Relaxed structures: Mg3ZnIn

One point defect at a time was put into Mg3ZnIn: Mg vacancy (next to 3 In, 7 Mg and 3 Zn); Mg vacancy (next to 1 In, 7 Mg and 5 Zn). The perfect cell has 30 atoms. Its lattice was held, and the atoms relaxed.

Mg3ZnIn (C2/m), relaxed in r2SCAN:
{"group": "C2/m", "cell": {"a": 10.041, "b": 4.428, "c": 9.328, "beta": 93.06}, "sites": [["In", "4i", 0.1534, 0.5, 0.5584], ["Mg", "4i", 0.0393, 0, 0.3394], ["Mg", "4i", 0.0848, 0.5, 0.8754], ["Mg", "4i", 0.2263, 0.5, 0.2159], ["Zn", "4i", 0.1203, 0, 0.0575]]}

A neutral Mg vacancy (next to 3 In, 7 Mg and 3 Zn) in Mg3ZnIn (C2/m), 30-atom cell, relaxed in r2SCAN:
29
Lattice="5.0194 6.6424 0.1002 -5.0194 6.6424 -0.1002 -0.6839 0 9.3028" pbc="T T T"
Zn 1.2 4.382 0.51
Zn 1.2 8.903 0.51
Zn -3.91 6.642 0.627
Mg -0.89 2.178 1.131
Mg -1.012 6.642 1.097
Mg -0.89 11.107 1.131
Mg -2.885 4.41 1.977
Mg 2.111 6.642 2.026
Mg -2.885 8.875 1.977
Mg 0.14 4.443 3.148
Mg -4.876 6.642 3.144
Mg 0.14 8.841 3.148
In -1.877 2.221 4.062
In -1.88 6.642 4.069
In -1.877 11.064 4.062
In 1.127 2.236 5.208
In 1.091 6.642 5.233
In 1.127 11.049 5.208
Mg -0.925 4.464 6.165
Mg 4.09 6.642 6.164
Mg -0.925 8.821 6.165
Mg 2.216 4.41 7.348
Mg 2.216 8.875 7.348
Mg 0.427 2.02 8.145
Mg 0.427 11.265 8.145
Mg 0.283 6.642 8.192
Zn -1.822 4.396 8.786
Zn 3.234 6.642 8.785
Zn -1.822 8.888 8.786

A neutral Mg vacancy (next to 3 In, 7 Mg and 3 Zn) in Mg3ZnIn (C2/m), 30-atom cell, relaxed in PBEsol:
29
Lattice="4.9972 6.6191 0.1024 -4.9972 6.6191 -0.1024 -0.6768 0 9.2963" pbc="T T T"
Zn 1.201 4.359 0.507
Zn 1.201 8.879 0.507
Zn -3.885 6.619 0.628
Mg -0.881 2.175 1.128
Mg -1.006 6.619 1.109
Mg -0.881 11.063 1.128
Mg -2.87 4.392 1.983
Mg 2.102 6.619 2.018
Mg -2.87 8.846 1.983
Mg -4.861 6.619 3.136
Mg 0.141 4.432 3.151
Mg 0.141 8.806 3.151
In -1.867 2.214 4.061
In -1.88 6.619 4.076
In -1.867 11.024 4.061
In 1.121 2.235 5.201
In 1.106 6.619 5.223
In 1.121 11.004 5.201
Mg -0.926 4.463 6.161
Mg 4.091 6.619 6.167
Mg -0.926 8.776 6.161
Mg 2.21 4.398 7.343
Mg 2.21 8.84 7.343
Mg 0.439 1.998 8.128
Mg 0.439 11.24 8.128
Mg 0.263 6.619 8.177
Zn -1.817 4.386 8.781
Zn 3.21 6.619 8.785
Zn -1.817 8.852 8.781

A neutral Mg vacancy (next to 1 In, 7 Mg and 5 Zn) in Mg3ZnIn (C2/m), 30-atom cell, relaxed in r2SCAN:
29
Lattice="5.0194 6.6424 0.1002 -5.0194 6.6424 -0.1002 -0.6839 0 9.3028" pbc="T T T"
Zn -4.222 6.642 0.371
Zn 1.348 4.363 0.562
Zn 1.348 8.922 0.562
Mg -0.9 2.225 1.185
Mg -0.9 11.06 1.185
Mg -2.738 4.707 1.765
Mg -2.738 8.578 1.765
Mg 2.135 6.642 2.131
Mg 0.234 4.396 3.129
Mg -4.829 6.642 3.119
Mg 0.234 8.889 3.129
In -1.821 6.642 4.029
In -1.816 2.237 4.092
In -1.816 11.048 4.092
In 1.177 2.189 5.233
In 1.124 6.642 5.234
In 1.177 11.096 5.233
Mg -0.875 4.454 6.113
Mg -0.875 8.831 6.113
Mg 4.147 6.642 6.305
Mg 2.161 4.439 7.299
Mg 2.161 8.845 7.299
Mg -2.844 6.642 7.402
Mg 0.235 2.235 8.138
Mg 0.235 11.05 8.138
Mg 0.027 6.642 8.385
Zn -1.742 4.375 8.746
Zn -1.742 8.91 8.746
Zn 2.798 6.642 8.9

A neutral Mg vacancy (next to 1 In, 7 Mg and 5 Zn) in Mg3ZnIn (C2/m), 30-atom cell, relaxed in PBEsol:
29
Lattice="4.9972 6.6191 0.1024 -4.9972 6.6191 -0.1024 -0.6768 0 9.2963" pbc="T T T"
Zn -4.209 6.619 0.357
Zn 1.355 4.331 0.566
Zn 1.355 8.907 0.566
Mg -0.888 2.213 1.194
Mg -0.888 11.025 1.194
Mg -2.695 4.719 1.745
Mg -2.695 8.519 1.745
Mg 2.105 6.619 2.137
Mg 0.236 4.374 3.129
Mg -4.807 6.619 3.116
Mg 0.236 8.864 3.129
In -1.8 6.619 4.028
In -1.814 2.231 4.092
In -1.814 11.007 4.092
In 1.181 2.177 5.222
In 1.132 6.619 5.242
In 1.181 11.062 5.222
Mg -0.866 4.443 6.104
Mg -0.866 8.795 6.104
Mg 4.132 6.619 6.3
Mg 2.147 4.427 7.292
Mg 2.147 8.811 7.292
Mg -2.837 6.619 7.407
Mg 0.227 2.23 8.12
Mg 0.227 11.008 8.12
Mg 0.002 6.619 8.422
Zn -1.733 4.345 8.731
Zn -1.733 8.893 8.731
Zn 2.768 6.619 8.903
